Magnetic moments of La2MnPtO6 (P21/c)

The starting structure is that of MgNd2PtO6 (P21/c), with Mg replaced by Mn, and Nd replaced by La.

Method
VASP relaxed the atoms and the lattice in PBE+U, with PBE PAW potentials (O, Mn_pv, La, Pt), a 520 eV cutoff, Gaussian smearing of 0.05 eV, U = 3.9 eV on Mn d and 5×4×3 k-points along the computed cell's own vectors. r2SCAN was run once at that geometry, with no U, from the same starting spins. The spins are collinear and spin–orbit coupling is left out, so no moment has an orbital part. An atom's moment is the part within a sphere round it, so the atoms' moments needn't add up to the cell's. In a test, such moments on V to Ni lay typically 0.2 to 0.4 μB from measured ordered moments. In a test, a search of spin orders like the one below ended with antiparallel spins for three in four known antiferromagnets, and with parallel ones for seven in eight ferromagnets.

Computing times, on virtual CPUs of a shared Intel Xeon server
Method | k-points | Work | Runs | Total CPU time
PBE+U (VASP) | 5×4×3 | 1 cell of 20 atoms, relaxed | 5 | 2.7 h
r2SCAN (VASP) | 5×4×3 | 1 cell of 20 atoms, fixed geometry | 1 | 80 min
A total includes any relaxation, mostly from another method's geometry, and further runs for band edges, spin states, other properties or references, whose cells and meshes can differ.

The PBE+U formation energy is against the pure elements, each relaxed by the same method but with no U on Mn. It includes the fitted corrections of Wang et al. (2021) that the Materials Project uses: −0.687 eV for each O and −1.668 eV for each Mn. In a test on known compounds, such values lay typically 0.05 eV per atom from measured enthalpies, and over 0.18 in one case of ten. It doesn't show whether the crystal is stable against other compounds.

Results
Property | Method and value
Net spin moment of the 20-atom cell | PBE+U gives 0.00 μB, r2SCAN gives 0.00 μB
Formation energy | PBE+U gives −2.720 eV/atom
Volume | PBE+U gives 13.29 Å³ per atom

In PBE+U the state given has antiparallel spins that cancel, and a gap at the computed k-points. Its spins started with sizes of 5 μB on Mn. The crystal was first relaxed from a start with parallel spins, and one other pattern of signs was then tried at that geometry. That lay 3 meV per atom of Mn below the first state, so it was relaxed in its turn and is the one given. The first had parallel spins, with a net moment of 10.00 μB for this cell. So small a difference leaves the true order open. The relaxation kept the symmetry of the atoms and their starting spins. Any distortions of under 0.02 Å were then averaged out.

Structure
The crystal is monoclinic (P21/c). Its 20-atom cell in fractional coordinates:
a, b, c = 5.634, 5.863, 9.804 Å; α, β, γ = 90°, 124.83°, 90°
O 0.3436 0.0331 0.244
O 0.6564 0.9669 0.756
O 0.6564 0.5331 0.256
O 0.3436 0.4669 0.744
O 0.862 0.7094 0.054
O 0.138 0.2906 0.946
O 0.138 0.2094 0.446
O 0.862 0.7906 0.554
O 0.7564 0.197 0.0509
O 0.2436 0.803 0.9491
O 0.2436 0.697 0.4491
O 0.7564 0.303 0.5509
Mn 0.5 0 0.5
Mn 0.5 0.5 0
La 0.2352 0.4422 0.2505
La 0.7648 0.5578 0.7495
La 0.7648 0.9422 0.2495
La 0.2352 0.0578 0.7505
Pt 0 0 0
Pt 0 0.5 0.5

Spin moments in μB, in the same order of atoms:
PBE+U: 0.02 0.02 −0.02 −0.02 −0.02 −0.02 0.02 0.02 −0.02 −0.02 0.02 0.02 4.51 −4.51 0.00 0.00 0.00 0.00 −0.05 0.05
r2SCAN: 0.03 0.03 −0.03 −0.03 −0.03 −0.03 0.03 0.03 −0.03 −0.03 0.03 0.03 4.37 −4.37 0.00 0.00 0.00 0.00 −0.07 0.07